Relaxed structures: VMoN2

In VMoN2, every Mo atom was replaced by Ti, Nb, Ta or W. Each began in the structure of VMoN2, and the atoms and the lattice relaxed within its symmetry.

VMoN2 (P-3m1), relaxed in PBEsol (GPAW):
{"group": "P-3m1", "cell": {"a": 2.783, "c": 5.449}, "sites": [["Mo", "1a", 0, 0, 0], ["N", "2d", "1/3", "2/3", 0.7368], ["V", "1b", 0, 0, 0.5]]}

VTiN2 (P-3m1), spin-polarized, relaxed in LDA (SIESTA):
{"group": "P-3m1", "cell": {"a": 2.812, "c": 5.194}, "sites": [["N", "2d", "1/3", "2/3", 0.7423], ["Ti", "1a", 0, 0, 0], ["V", "1b", 0, 0, 0.5]]}

VNbN2 (P-3m1), relaxed in PBEsol (GPAW):
{"group": "P-3m1", "cell": {"a": 2.825, "c": 5.532}, "sites": [["N", "2d", "1/3", "2/3", 0.7322], ["Nb", "1a", 0, 0, 0], ["V", "1b", 0, 0, 0.5]]}

VNbN2 (P-3m1), relaxed in LDA (SIESTA):
{"group": "P-3m1", "cell": {"a": 2.81, "c": 5.512}, "sites": [["N", "2d", "1/3", "2/3", 0.7294], ["Nb", "1a", 0, 0, 0], ["V", "1b", 0, 0, 0.5]]}

VTaN2 (P-3m1), relaxed in PBEsol (GPAW):
{"group": "P-3m1", "cell": {"a": 2.83, "c": 5.552}, "sites": [["N", "2d", "1/3", "2/3", 0.7343], ["Ta", "1a", 0, 0, 0], ["V", "1b", 0, 0, 0.5]]}

VTaN2 (P-3m1), relaxed in LDA (SIESTA):
{"group": "P-3m1", "cell": {"a": 2.806, "c": 5.512}, "sites": [["N", "2d", "1/3", "2/3", 0.7336], ["Ta", "1a", 0, 0, 0], ["V", "1b", 0, 0, 0.5]]}

VWN2 (P-3m1), relaxed in LDA (SIESTA):
{"group": "P-3m1", "cell": {"a": 2.77, "c": 5.461}, "sites": [["N", "2d", "1/3", "2/3", 0.7365], ["V", "1b", 0, 0, 0.5], ["W", "1a", 0, 0, 0]]}

VNbN2 (P-3m1), held on the lattice of VMoN2, relaxed in PBEsol (GPAW):
{"group": "P-3m1", "cell": {"a": 2.783, "c": 5.449}, "sites": [["N", "2d", "1/3", "2/3", 0.7314], ["Nb", "1a", 0, 0, 0], ["V", "1b", 0, 0, 0.5]]}

VNbN2 (P-3m1), held on the lattice of VMoN2, relaxed in LDA (SIESTA):
{"group": "P-3m1", "cell": {"a": 2.768, "c": 5.422}, "sites": [["N", "2d", "1/3", "2/3", 0.7289], ["Nb", "1a", 0, 0, 0], ["V", "1b", 0, 0, 0.5]]}
